Magnetic moments of Ta3MnAl2B (Fd-3m)

The starting structure is that of Ta3CoAl2C (Fd-3m), with Co replaced by Mn, and C replaced by B.

VASP relaxed the atoms and the lattice in PBE, with PBE PAW potentials (B, Al, Mn_pv, Ta_pv), a 520 eV cutoff, Gaussian smearing of 0.1 eV and 4×4×4 k-points along the computed cell's own vectors. The spins are collinear and spin–orbit coupling is left out, so no moment has an orbital part. An atom's moment is the part within a sphere round it, so the atoms' moments needn't add up to the cell's. In a test, such moments on V to Ni lay typically 0.2 to 0.4 μB from measured ordered moments. In a test, a search of spin orders like the one below ended with antiparallel spins for three in four known antiferromagnets, and with parallel ones for seven in eight ferromagnets.

Computing times, on virtual CPUs of a shared Intel Xeon server
Method | k-points | Work | Runs | Total CPU time
PBE (VASP) | 4×4×4 | 1 cell of 28 atoms, relaxed | 4 | 5.7 h
A total includes any relaxation, mostly from another method's geometry, and further runs for band edges, spin states, other properties or references, whose cells and meshes can differ.

The PBE formation energy is against the pure elements, each relaxed by the same method, and has no fitted corrections. In a test on known compounds, such values lay typically 0.05 eV per atom from measured enthalpies, and over 0.18 in one case of ten. It doesn't show whether the crystal is stable against other compounds.

The crystal is cubic (Fd-3m). Its 28-atom cell in JSON:
{"lattice_angstrom": [[0.0, 5.8784, 5.8784], [5.8784, 0.0, 5.8784], [5.8784, 5.8784, 0.0]], "species": ["B", "B", "B", "B", "Al", "Al", "Al", "Al", "Al", "Al", "Al", "Al", "Mn", "Mn", "Mn", "Mn", "Ta", "Ta", "Ta", "Ta", "Ta", "Ta", "Ta", "Ta", "Ta", "Ta", "Ta", "Ta"], "fractional": [[0.125, 0.125, 0.125], [0.625, 0.125, 0.125], [0.125, 0.625, 0.125], [0.125, 0.125, 0.625], [0.4164, 0.4164, 0.4164], [0.4992, 0.8336, 0.8336], [0.8336, 0.4992, 0.8336], [0.8336, 0.8336, 0.4992], [0.4164, 0.7508, 0.4164], [0.4164, 0.4164, 0.7508], [0.7508, 0.4164, 0.4164], [0.8336, 0.8336, 0.8336], [0.625, 0.625, 0.625], [0.125, 0.625, 0.625], [0.625, 0.125, 0.625], [0.625, 0.625, 0.125], [0.0481, 0.4519, 0.0481], [0.7981, 0.2019, 0.2019], [0.2019, 0.7981, 0.7981], [0.7981, 0.2019, 0.7981], [0.2019, 0.2019, 0.7981], [0.7981, 0.7981, 0.2019], [0.0481, 0.0481, 0.4519], [0.4519, 0.0481, 0.0481], [0.0481, 0.4519, 0.4519], [0.4519, 0.4519, 0.0481], [0.2019, 0.7981, 0.2019], [0.4519, 0.0481, 0.4519]]}

Spin moments in μB, in the same order of atoms:
PBE: −0.02 −0.02 −0.02 −0.02 −0.01 −0.01 −0.01 −0.01 −0.01 −0.01 −0.01 −0.01 1.26 1.26 1.26 1.26 −0.09 −0.09 −0.09 −0.09 −0.09 −0.09 −0.09 −0.09 −0.09 −0.09 −0.09 −0.09

Property | Method and value
Net spin moment of the 28-atom cell | PBE gives 3.49 μB
Formation energy | PBE gives −0.449 eV/atom
Volume | PBE gives 14.51 Å³ per atom

In PBE the state given has parallel spins, and no gap or one of under 0.1 eV. Its spins started with sizes of 4 μB on Mn. The crystal was first relaxed from a start with parallel spins, and two other patterns of signs were then tried at that geometry. The first state is the one given. The nearest other had antiparallel spins that cancel, and lay 27 meV per atom of Mn above it. An order that wasn't tried may lie lower. The relaxation kept the symmetry of the atoms and their starting spins. Any distortions of under 0.02 Å were then averaged out.